Relaxed structures: TiRuGe

Films of TiRuGe with (001) faces were cut to different thicknesses. Each has the bulk's composition, and bare surfaces. Indices refer to the conventional cell of the ordered crystal (P4/nmm). The in-plane lattice was held at the bulk's, and all atoms relaxed.

The (001) surface of TiRuGe (P4/nmm), 6.1 Å film, relaxed in PBEsol (Quantum ESPRESSO):
6
Lattice="3.9436 0 0 0 3.9436 0 0 0 16.4999" pbc="T T F"
Ti 1.972 0 6.592
Ge 0 1.972 6.565
Ru 0 0 8.25
Ru 1.972 1.972 8.25
Ge 1.972 0 9.935
Ti 0 1.972 9.907

The (001) surface of TiRuGe (P4/nmm), 12.1 Å film, relaxed in PBEsol (Quantum ESPRESSO):
12
Lattice="3.9436 0 0 0 3.9436 0 0 0 22.5646" pbc="T T F"
Ti 1.972 0 6.593
Ge 0 1.972 6.565
Ru 0 0 8.224
Ru 1.972 1.972 8.224
Ge 1.972 0 9.858
Ti 0 1.972 10.021
Ti 1.972 0 12.544
Ge 0 1.972 12.706
Ru 0 0 14.341
Ru 1.972 1.972 14.341
Ge 1.972 0 15.999
Ti 0 1.972 15.971

The (001) surface of TiRuGe (P4/nmm), 18.2 Å film, relaxed in PBEsol (Quantum ESPRESSO):
18
Lattice="3.9436 0 0 0 3.9436 0 0 0 28.6293" pbc="T T F"
Ti 1.972 0 6.593
Ge 0 1.972 6.567
Ru 0 0 8.23
Ru 1.972 1.972 8.23
Ge 1.972 0 9.865
Ti 0 1.972 10.012
Ti 1.972 0 12.559
Ge 0 1.972 12.699
Ru 0 0 14.315
Ru 1.972 1.972 14.315
Ge 1.972 0 15.931
Ti 0 1.972 16.071
Ti 1.972 0 18.617
Ge 0 1.972 18.764
Ru 0 0 20.4
Ru 1.972 1.972 20.4
Ti 0 1.972 22.036
Ge 1.972 0 22.062
